Relaxed structures: Nb2V2CN3

Films of Nb2V2CN3 with (010) faces were cut to different thicknesses. Each has the bulk's composition, and bare surfaces. Indices refer to the conventional cell of the ordered crystal (Cm). The in-plane lattice was held at the bulk's, and all atoms relaxed.

The (010) surface of Nb2V2CN3 (Cm), 4.6 Å film, relaxed in PBE:
24
Lattice="5.2908 0.001 0 -1.8219 9.9473 0 0 0 16.0567" pbc="T T F"
N 4.271 4.97 6.543
N 2.611 7.423 6.504
C 0.914 9.933 6.476
N 0.82 2.483 6.575
Nb 0.93 6.293 6.624
Nb -0.986 8.636 6.664
V 4.332 1.191 6.784
V 2.736 3.834 6.771
N 5.219 0.005 8.028
Nb 1.741 1.259 8.028
N 3.504 2.487 8.028
Nb 0.028 3.691 8.028
C 1.769 4.991 8.028
V 3.455 6.128 8.028
N -0.015 7.444 8.028
V 1.698 8.826 8.028
V 4.332 1.191 9.273
V 2.736 3.834 9.285
Nb 0.93 6.293 9.432
Nb -0.986 8.636 9.392
N 0.82 2.483 9.481
N 4.271 4.97 9.514
N 2.611 7.423 9.553
C 0.914 9.933 9.581

The (010) surface of Nb2V2CN3 (Cm), 6.1 Å film, relaxed in PBE:
32
Lattice="5.2908 0.001 0 -1.8219 9.9473 0 0 0 17.585" pbc="T T F"
N 2.604 7.422 6.411
C 2.79 0.004 6.463
N 0.858 2.53 6.497
N 4.26 4.962 6.592
Nb 0.934 6.293 6.675
Nb -1.046 8.626 6.659
V 4.504 1.309 6.844
V 2.529 3.669 6.84
V 3.44 6.174 7.811
V 1.705 8.75 7.768
Nb 1.811 1.217 7.878
N 5.222 0.023 8.036
N 3.511 2.493 8.013
Nb -0.045 3.762 7.959
N -0.023 7.453 8.015
C 1.812 4.953 8.084
N 4.311 4.997 9.549
C 0.902 9.927 9.501
N 0.887 2.48 9.57
N 2.6 7.467 9.572
Nb -0.956 8.736 9.625
Nb 0.9 6.19 9.707
V 4.351 1.201 9.774
V 2.616 3.776 9.817
V 3.593 6.283 10.741
V 1.618 8.642 10.745
Nb 1.845 1.319 10.91
Nb -0.135 3.653 10.926
N 3.349 9.935 10.993
C 1.879 4.978 11.122
N -0.053 7.504 11.088
N 3.515 2.448 11.174

The (010) surface of Nb2V2CN3 (Cm), 7.6 Å film, relaxed in PBE:
40
Lattice="5.2908 0.001 0 -1.8219 9.9473 0 0 0 19.1133" pbc="T T F"
C 0.957 9.937 6.426
N 0.874 2.499 6.516
N 2.68 7.406 6.462
N 4.281 4.953 6.59
Nb 0.972 6.31 6.623
Nb -0.915 8.65 6.632
V 4.392 1.19 6.829
V 2.591 3.647 6.829
V 3.458 6.05 7.811
V 1.776 8.689 7.801
Nb 1.822 1.172 7.89
Nb 0.014 3.672 7.897
N 5.234 0.025 8.036
C 1.745 4.979 8.012
N -0.046 7.464 8.011
N 3.489 2.494 8.062
V 4.128 1.356 9.557
N 0.809 2.541 9.557
V 2.575 4.044 9.557
N 4.259 5.081 9.557
Nb 0.907 6.358 9.557
N 2.55 7.554 9.557
Nb -1.04 8.811 9.557
C 0.864 9.927 9.557
N 5.234 0.025 11.077
N 3.489 2.494 11.052
C 1.745 4.979 11.102
N -0.046 7.464 11.103
Nb 1.822 1.172 11.224
Nb 0.014 3.672 11.217
V 3.458 6.05 11.302
V 1.776 8.689 11.313
V 4.392 1.19 12.284
V 2.591 3.647 12.284
N 4.281 4.953 12.523
Nb 0.972 6.31 12.491
Nb -0.915 8.65 12.481
N 0.874 2.499 12.598
N 2.68 7.406 12.651
C 0.957 9.937 12.688
